Relaxed structures: BeZnS2

The outermost plane of S on both faces of a (11-20) film of BeZnS2 was replaced by O or Se. The film has 16 atoms in its cell. They relaxed, at the in-plane lattice that an earlier step gave it.

A (11-20) film of BeZnS2, about 7 Å thick ({110} on the underlying cubic axes), relaxed in PBEsol (VASP):
16
Lattice="6.2806 -0.0004 0 -2.076 5.899 0 0 0 18.4112" pbc="T T F"
S -1.215 5.102 6.195
S 3.227 2.305 6.574
Zn 1.238 1.301 6.875
Be 3.381 4.3 6.985
Zn -0.071 4.497 8.097
Be 4.126 1.54 8.289
S 2.128 5.262 8.31
S -0.176 2.222 8.37
S -1.214 5.172 10.041
S 3.166 2.312 10.101
Be 3.088 4.489 10.122
Zn 0.967 1.547 10.314
Be 4.419 1.35 11.426
Zn 0.2 4.251 11.536
S 2.189 5.255 11.837
S -0.177 2.152 12.216

A (11-20) film of BeZnS2, about 7 Å thick ({110} on the underlying cubic axes), with O for the outermost S, relaxed in PBEsol (VASP):
16
Lattice="6.2806 -0.0004 0 -2.076 5.899 0 0 0 19.0277" pbc="T T F"
S 3.201 2.325 6.892
Zn 1.276 1.127 7.232
O -1.371 5.171 7.152
Be 3.599 4.424 7.362
Zn -0.073 4.467 8.472
Be 4.095 1.541 8.59
S -0.194 2.197 8.594
S 2.106 5.276 8.593
S 3.144 2.327 10.435
Be 3.057 4.49 10.438
S -1.232 5.147 10.434
Zn 0.965 1.517 10.555
Be 4.637 1.475 11.666
Zn 0.238 4.076 11.796
O -0.333 2.221 11.876
S 2.163 5.275 12.136

A (11-20) film of BeZnS2, about 7 Å thick ({110} on the underlying cubic axes), with Se for the outermost S, relaxed in PBEsol (VASP):
16
Lattice="6.2806 -0.0004 0 -2.076 5.899 0 0 0 19.0277" pbc="T T F"
Se -1.189 5.089 6.318
S 3.237 2.294 6.888
Zn 1.228 1.343 7.178
Be 3.341 4.277 7.279
Zn -0.07 4.505 8.389
Be 4.132 1.534 8.605
S 2.134 5.256 8.621
S -0.175 2.229 8.7
S -1.213 5.179 10.328
S 3.172 2.306 10.406
Be 3.094 4.484 10.423
Zn 0.968 1.556 10.639
Be 4.379 1.328 11.749
Zn 0.19 4.292 11.85
S 2.199 5.244 12.139
Se -0.151 2.14 12.709
